Computed properties of YTaBi2O8 (Imm2)

This crystal was derived from YTaBi2O8 (Cmmm) by rearranging the Y and Bi atoms into a pattern of space group Imm2.

How was it computed?
Our DFT code relaxed the cell in r2SCAN, with our DFT code's soft PAW datasets, plane waves to 500 eV, Gaussian smearing of 0.1 eV. That geometry also served for the hybrid HSE06 (our DFT code). A copy was also relaxed with PBEsol (our DFT code).

Computing times, on virtual CPUs of a shared AMD EPYC server
Method | k-points | One run
r2SCAN (our DFT code) | 5×5×5 | 2 min on 2 CPUs
r2SCAN (GPAW) | 5×5×5 | not given
PBEsol (our DFT code) | 5×5×5 | 2.4 min on 1 CPU
r2SCAN (our DFT code, second run) | 5×5×5 | 80 s on 2 CPUs
HSE06 (our DFT code) | 5×5×5 | 1.8 min on 12 CPUs
One run is the wall time to compute the 24-atom cell from scratch, at fixed geometry with those k-points, plus any analysis of its bands, orbitals and charges, which differs between methods.

Spin-orbit coupling is left out of the properties listed below, though the crystal holds Bi.

What does the calculation predict?
Property | r2SCAN | HSE06 | PBEsol
Band gap (eV) | 0.75 | 1.41 | 0.33
Formation energy (eV/atom) | −2.237 | n/a | −2.117
Volume per atom (Å³) | 14.13 | n/a | 14.08
Bulk modulus (GPa) | n/a | n/a | 157

In r2SCAN the gap is indirect; the valence edge is mainly O p and Bi s; the conduction edge is mainly O p and Bi s.

What is known of its stability?
At 0 K, PBEsol finds no imaginary vibration at the zone centre. In r2SCAN another ordering, of space group Cmm2, lies 2 meV/atom lower.

Where are the atoms?
data_YTaBi2O8
_symmetry_space_group_name_H-M 'Imm2'
_symmetry_Int_Tables_number 44
_cell_length_a 7.033
_cell_length_b 7.045
_cell_length_c 13.692
_cell_angle_alpha 90
_cell_angle_beta 90
_cell_angle_gamma 90
loop_
_atom_site_label
_atom_site_fract_x
_atom_site_fract_y
_atom_site_fract_z
O1 0 0.3167 0.5096
O2 0 0.3122 0.0137
O3 0 0.291 0.2439
O4 0 0.2865 0.7405
O5 0.1827 0 0.8588
O6 0.1824 0 0.3509
O7 0.1947 0 0.6412
O8 0.1936 0 0.1354
Y1 0 0 0.999
Bi1 0 0 0.5029
Ta1 0 0 0.753
Ta2 0 0 0.2468
Y2 0 0.5 0.3736
Bi2 0.5 0 0.3764
Bi3 0 0.5 0.1315
Bi4 0.5 0 0.1287